Relaxed structures: ZrSnS2Se2

In ZrSnS2Se2, one Sn atom in 4 was replaced by Al or Sb. All runs used one cell of 24 atoms, in which the atoms and the lattice relaxed.

ZrSnS2Se2 (Cc), relaxed in r2SCAN (VASP):
{"group": "Cc", "cell": {"a": 10.59, "b": 10.927, "c": 7.488, "beta": 134.9}, "sites": [["S", "4a", 0.1394, 0.0052, 0.524], ["S", "4a", 0.372, 0.2338, 0.5013], ["Se", "4a", 0.1277, 0.495, 0.5094], ["Se", "4a", 0.3673, 0.266, 0.9862], ["Sn", "4a", 0.3763, 0.0222, 0.012], ["Zr", "4a", 0.1173, 0.2405, 0.4671]]}

Al substituting for Sn in ZrSnS2Se2 (Cc), 1 in 4, relaxed in r2SCAN (VASP):
24
Lattice="5.3049 -5.4169 -0.0124 5.2326 5.3482 0.0755 0.063 0.0837 10.5186" pbc="T T T"
S 7.772 -0.092 1.339
Se 5.304 -2.89 1.361
Sn 5.19 -0.205 1.414
Se 2.557 0.01 1.445
S 5.247 2.573 1.417
Zr 2.76 2.741 1.362
Se 0.111 0.014 3.902
Zr 5.387 2.571 3.944
S 2.667 -2.488 3.964
Al 2.66 0.025 4
S 5.088 0.025 3.961
Se 2.674 2.706 4.025
S 2.604 0.049 6.429
Zr 2.865 -2.465 6.473
S 5.354 -2.731 6.614
Se 7.908 0.074 6.598
Sn 5.262 5.308 6.616
Se 5.354 2.607 6.668
Zr 5.499 -2.764 9.149
Se 2.759 -2.507 9.219
Se 5.252 0.013 9.247
S 10.506 0.04 9.202
S 7.979 -2.527 9.295
Sn 7.906 0.164 9.273

Al substituting for Sn in ZrSnS2Se2 (Cc), 1 in 4, relaxed in PBEsol (GPAW):
24
Lattice="5.2277 -5.4247 -0.0672 5.1119 5.3133 0.0237 -0.0435 0.0873 10.2899" pbc="T T T"
Se 5.191 -3.007 1.28
S 7.63 -0.16 1.296
S 5.155 2.505 1.289
Zr 2.707 2.696 1.258
Sn 5.062 -0.338 1.371
Se 2.447 0.004 1.374
S 2.623 -2.478 3.787
Se 0.02 0.002 3.798
Zr 5.264 2.576 3.766
Se 7.776 -2.682 3.87
S 4.964 0.038 3.891
Al 2.556 0.132 3.912
Zr 2.8 -2.474 6.243
S 2.498 0.029 6.325
S 5.242 -2.776 6.357
Se 7.637 0.079 6.373
Se 5.179 2.495 6.498
Sn 5.049 5.175 6.457
Zr 5.357 -2.741 8.836
S 7.795 -2.516 8.969
Se 2.623 -2.416 9.003
Se 5.002 -0.025 8.979
S 10.22 0.041 8.967
Sn 7.644 0.24 9.035

Sb substituting for Sn in ZrSnS2Se2 (Cc), 1 in 4, relaxed in r2SCAN (VASP):
24
Lattice="5.3013 -5.444 0.0076 5.3181 5.4602 -0.0155 -0.0081 -0.0223 10.6308" pbc="T T T"
Zr 2.844 2.837 1.214
Se 5.397 -2.869 1.343
S 7.852 -0.048 1.285
Se 2.592 0.072 1.294
Sn 5.254 -0.196 1.358
S 5.323 2.543 1.364
Zr 5.479 2.625 3.895
Se 8.045 -2.58 3.991
Se 10.499 -0.076 3.97
S 5.214 0.075 3.952
Sb 2.567 0.166 4
S 2.658 -2.485 4.051
Zr 2.804 -2.605 6.629
Se 7.902 0.066 6.64
Se 5.386 2.557 6.644
S 5.283 -2.931 6.702
S 2.525 -0.063 6.653
Sn 5.244 5.229 6.683
Zr 5.478 -2.858 9.232
Se 2.722 -2.583 9.342
S 7.956 -2.56 9.335
Se 5.241 -0.077 9.301
S 10.485 0.044 9.275
Sn 7.888 0.201 9.331

Sb substituting for Sn in ZrSnS2Se2 (Cc), 1 in 4, relaxed in PBEsol (GPAW):
24
Lattice="5.2062 -5.4225 -0.0032 5.2186 5.4346 -0.0168 -0.0201 -0.0134 10.3863" pbc="T T T"
Zr 2.829 2.816 1.124
Se 2.467 0.104 1.248
Se 5.321 -2.958 1.311
S 7.696 -0.076 1.326
S 5.272 2.467 1.268
Sn 5.107 -0.3 1.364
Zr 5.405 2.623 3.75
Se 7.915 -2.468 3.897
S 2.641 -2.382 3.895
Se 10.224 -0.112 3.853
S 5.081 0.099 3.936
Sb 2.471 0.27 3.956
Zr 2.784 -2.621 6.409
S 5.227 -2.987 6.473
Se 7.698 0.087 6.469
Se 5.305 2.435 6.5
S 2.484 -0.084 6.556
Sn 5.117 5.098 6.584
Zr 5.409 -2.82 8.955
S 7.85 -2.49 9.04
Se 2.687 -2.448 9.125
Se 5.086 -0.093 9.057
S 10.28 0.075 9.134
Sn 7.706 0.328 9.163
